Relaxed structures: LiCaRuGa3

Biaxial strain was applied to LiCaRuGa3 in the (0001) plane. Positive strain is tensile. The atoms and the rest of the lattice relaxed, so that the only stress is the imposed one.

LiCaRuGa3 (R3m), relaxed in HISS+SOC:
{"group": "R3m", "cell": {"a": 5.432, "c": 12.275}, "sites": [["Ca", "3a", 0, 0, 0.3739], ["Ga", "9b", 0.0044, 0.5022, 0.4971], ["Li", "3a", 0, 0, 0.6363], ["Ru", "3a", 0, 0, 0.9987]]}

LiCaRuGa3 (R3m), -1.5% biaxial strain in the (0001) plane, relaxed in r2SCAN:
{"group": "R3m", "cell": {"a": 5.362, "c": 12.401}, "sites": [["Ca", "3a", 0, 0, 0.3737], ["Ga", "9b", 0.0035, 0.5017, 0.4974], ["Li", "3a", 0, 0, 0.6358], ["Ru", "3a", 0, 0, 0.9983]]}

LiCaRuGa3 (R3m), -1.5% biaxial strain in the (0001) plane, relaxed in PBEsol:
{"group": "R3m", "cell": {"a": 5.334, "c": 12.321}, "sites": [["Ca", "3a", 0, 0, 0.3739], ["Ga", "9b", 0.0033, 0.5017, 0.4976], ["Li", "3a", 0, 0, 0.6348], ["Ru", "3a", 0, 0, 0.9984]]}

LiCaRuGa3 (R3m), -1.5% biaxial strain in the (0001) plane, relaxed in r2SCAN+SOC:
{"group": "R3m", "cell": {"a": 5.362, "c": 12.399}, "sites": [["Ca", "3a", 0, 0, 0.3738], ["Ga", "9b", 0.0035, 0.5017, 0.4974], ["Li", "3a", 0, 0, 0.6358], ["Ru", "3a", 0, 0, 0.9982]]}

LiCaRuGa3 (R3m), -1.5% biaxial strain in the (0001) plane, relaxed in HSE06:
{"group": "R3m", "cell": {"a": 5.379, "c": 12.391}, "sites": [["Ca", "3a", 0, 0, 0.3733], ["Ga", "9b", 0.0035, 0.5018, 0.4974], ["Li", "3a", 0, 0, 0.6358], ["Ru", "3a", 0, 0, 0.9985]]}

LiCaRuGa3 (R3m), -1.5% biaxial strain in the (0001) plane, relaxed in HISS+SOC:
{"group": "R3m", "cell": {"a": 5.35, "c": 12.39}, "sites": [["Ca", "3a", 0, 0, 0.3731], ["Ga", "9b", 0.0033, 0.5017, 0.4975], ["Li", "3a", 0, 0, 0.6359], ["Ru", "3a", 0, 0, 0.9986]]}

LiCaRuGa3 (R3m), -0.75% biaxial strain in the (0001) plane, relaxed in r2SCAN:
{"group": "R3m", "cell": {"a": 5.403, "c": 12.343}, "sites": [["Ca", "3a", 0, 0, 0.3741], ["Ga", "9b", 0.004, 0.502, 0.4972], ["Li", "3a", 0, 0, 0.6361], ["Ru", "3a", 0, 0, 0.9983]]}

LiCaRuGa3 (R3m), -0.75% biaxial strain in the (0001) plane, relaxed in PBEsol:
{"group": "R3m", "cell": {"a": 5.375, "c": 12.263}, "sites": [["Ca", "3a", 0, 0, 0.3743], ["Ga", "9b", 0.0038, 0.5019, 0.4974], ["Li", "3a", 0, 0, 0.6351], ["Ru", "3a", 0, 0, 0.9985]]}

LiCaRuGa3 (R3m), -0.75% biaxial strain in the (0001) plane, relaxed in r2SCAN+SOC:
{"group": "R3m", "cell": {"a": 5.403, "c": 12.342}, "sites": [["Ca", "3a", 0, 0, 0.3741], ["Ga", "9b", 0.0039, 0.502, 0.4972], ["Li", "3a", 0, 0, 0.6361], ["Ru", "3a", 0, 0, 0.9983]]}

LiCaRuGa3 (R3m), -0.75% biaxial strain in the (0001) plane, relaxed in HSE06:
{"group": "R3m", "cell": {"a": 5.42, "c": 12.334}, "sites": [["Ca", "3a", 0, 0, 0.3737], ["Ga", "9b", 0.0041, 0.502, 0.4972], ["Li", "3a", 0, 0, 0.636], ["Ru", "3a", 0, 0, 0.9986]]}

LiCaRuGa3 (R3m), -0.75% biaxial strain in the (0001) plane, relaxed in HISS+SOC:
{"group": "R3m", "cell": {"a": 5.391, "c": 12.332}, "sites": [["Ca", "3a", 0, 0, 0.3735], ["Ga", "9b", 0.0038, 0.5019, 0.4973], ["Li", "3a", 0, 0, 0.6361], ["Ru", "3a", 0, 0, 0.9986]]}

LiCaRuGa3 (R3m), +0.75% biaxial strain in the (0001) plane, relaxed in r2SCAN:
{"group": "R3m", "cell": {"a": 5.484, "c": 12.231}, "sites": [["Ca", "3a", 0, 0, 0.3746], ["Ga", "9b", 0.0052, 0.5026, 0.4968], ["Li", "3a", 0, 0, 0.6366], ["Ru", "3a", 0, 0, 0.9985]]}

LiCaRuGa3 (R3m), +0.75% biaxial strain in the (0001) plane, relaxed in PBEsol:
{"group": "R3m", "cell": {"a": 5.456, "c": 12.152}, "sites": [["Ca", "3a", 0, 0, 0.3748], ["Ga", "9b", 0.0049, 0.5024, 0.497], ["Li", "3a", 0, 0, 0.6355], ["Ru", "3a", 0, 0, 0.9987]]}

LiCaRuGa3 (R3m), +0.75% biaxial strain in the (0001) plane, relaxed in r2SCAN+SOC:
{"group": "R3m", "cell": {"a": 5.484, "c": 12.231}, "sites": [["Ca", "3a", 0, 0, 0.3747], ["Ga", "9b", 0.0052, 0.5026, 0.4968], ["Li", "3a", 0, 0, 0.6366], ["Ru", "3a", 0, 0, 0.9985]]}

LiCaRuGa3 (R3m), +0.75% biaxial strain in the (0001) plane, relaxed in HSE06:
{"group": "R3m", "cell": {"a": 5.502, "c": 12.22}, "sites": [["Ca", "3a", 0, 0, 0.3743], ["Ga", "9b", 0.0054, 0.5027, 0.4968], ["Li", "3a", 0, 0, 0.6364], ["Ru", "3a", 0, 0, 0.9989]]}

LiCaRuGa3 (R3m), +0.75% biaxial strain in the (0001) plane, relaxed in HISS+SOC:
{"group": "R3m", "cell": {"a": 5.472, "c": 12.218}, "sites": [["Ca", "3a", 0, 0, 0.3742], ["Ga", "9b", 0.0051, 0.5025, 0.4969], ["Li", "3a", 0, 0, 0.6365], ["Ru", "3a", 0, 0, 0.9988]]}

LiCaRuGa3 (R3m), +1.5% biaxial strain in the (0001) plane, relaxed in r2SCAN:
{"group": "R3m", "cell": {"a": 5.525, "c": 12.176}, "sites": [["Ca", "3a", 0, 0, 0.3748], ["Ga", "9b", 0.006, 0.503, 0.4966], ["Li", "3a", 0, 0, 0.6367], ["Ru", "3a", 0, 0, 0.9987]]}

LiCaRuGa3 (R3m), +1.5% biaxial strain in the (0001) plane, relaxed in PBEsol:
{"group": "R3m", "cell": {"a": 5.496, "c": 12.097}, "sites": [["Ca", "3a", 0, 0, 0.375], ["Ga", "9b", 0.0056, 0.5028, 0.4968], ["Li", "3a", 0, 0, 0.6356], ["Ru", "3a", 0, 0, 0.9989]]}

LiCaRuGa3 (R3m), +1.5% biaxial strain in the (0001) plane, relaxed in r2SCAN+SOC:
{"group": "R3m", "cell": {"a": 5.525, "c": 12.176}, "sites": [["Ca", "3a", 0, 0, 0.3748], ["Ga", "9b", 0.006, 0.503, 0.4966], ["Li", "3a", 0, 0, 0.6368], ["Ru", "3a", 0, 0, 0.9987]]}

LiCaRuGa3 (R3m), +1.5% biaxial strain in the (0001) plane, relaxed in HSE06:
{"group": "R3m", "cell": {"a": 5.543, "c": 12.164}, "sites": [["Ca", "3a", 0, 0, 0.3744], ["Ga", "9b", 0.0063, 0.5032, 0.4966], ["Li", "3a", 0, 0, 0.6365], ["Ru", "3a", 0, 0, 0.9992]]}

LiCaRuGa3 (R3m), +1.5% biaxial strain in the (0001) plane, relaxed in HISS+SOC:
{"group": "R3m", "cell": {"a": 5.513, "c": 12.162}, "sites": [["Ca", "3a", 0, 0, 0.3744], ["Ga", "9b", 0.0059, 0.5029, 0.4967], ["Li", "3a", 0, 0, 0.6366], ["Ru", "3a", 0, 0, 0.999]]}

LiCaRuGa3 (R3m), +1.5% biaxial strain in the (0001) plane, other dimensions held, relaxed in r2SCAN:
{"group": "R3m", "cell": {"a": 5.525, "c": 12.286}, "sites": [["Ca", "3a", 0, 0, 0.3743], ["Ga", "9b", 0.0056, 0.5028, 0.4967], ["Li", "3a", 0, 0, 0.6369], ["Ru", "3a", 0, 0, 0.9986]]}

LiCaRuGa3 (R3m), +1.5% biaxial strain in the (0001) plane, other dimensions held, relaxed in PBEsol:
{"group": "R3m", "cell": {"a": 5.496, "c": 12.208}, "sites": [["Ca", "3a", 0, 0, 0.3746], ["Ga", "9b", 0.0052, 0.5026, 0.4969], ["Li", "3a", 0, 0, 0.6358], ["Ru", "3a", 0, 0, 0.9988]]}

LiCaRuGa3 (R3m), +1.5% biaxial strain in the (0001) plane, other dimensions held, relaxed in r2SCAN+SOC:
{"group": "R3m", "cell": {"a": 5.525, "c": 12.286}, "sites": [["Ca", "3a", 0, 0, 0.3744], ["Ga", "9b", 0.0056, 0.5028, 0.4967], ["Li", "3a", 0, 0, 0.6369], ["Ru", "3a", 0, 0, 0.9986]]}

LiCaRuGa3 (R3m), +1.5% biaxial strain in the (0001) plane, other dimensions held, relaxed in HSE06:
{"group": "R3m", "cell": {"a": 5.543, "c": 12.277}, "sites": [["Ca", "3a", 0, 0, 0.374], ["Ga", "9b", 0.0058, 0.5029, 0.4968], ["Li", "3a", 0, 0, 0.6367], ["Ru", "3a", 0, 0, 0.999]]}

LiCaRuGa3 (R3m), +1.5% biaxial strain in the (0001) plane, other dimensions held, relaxed in HISS+SOC:
{"group": "R3m", "cell": {"a": 5.513, "c": 12.274}, "sites": [["Ca", "3a", 0, 0, 0.3739], ["Ga", "9b", 0.0054, 0.5027, 0.4968], ["Li", "3a", 0, 0, 0.6368], ["Ru", "3a", 0, 0, 0.9989]]}
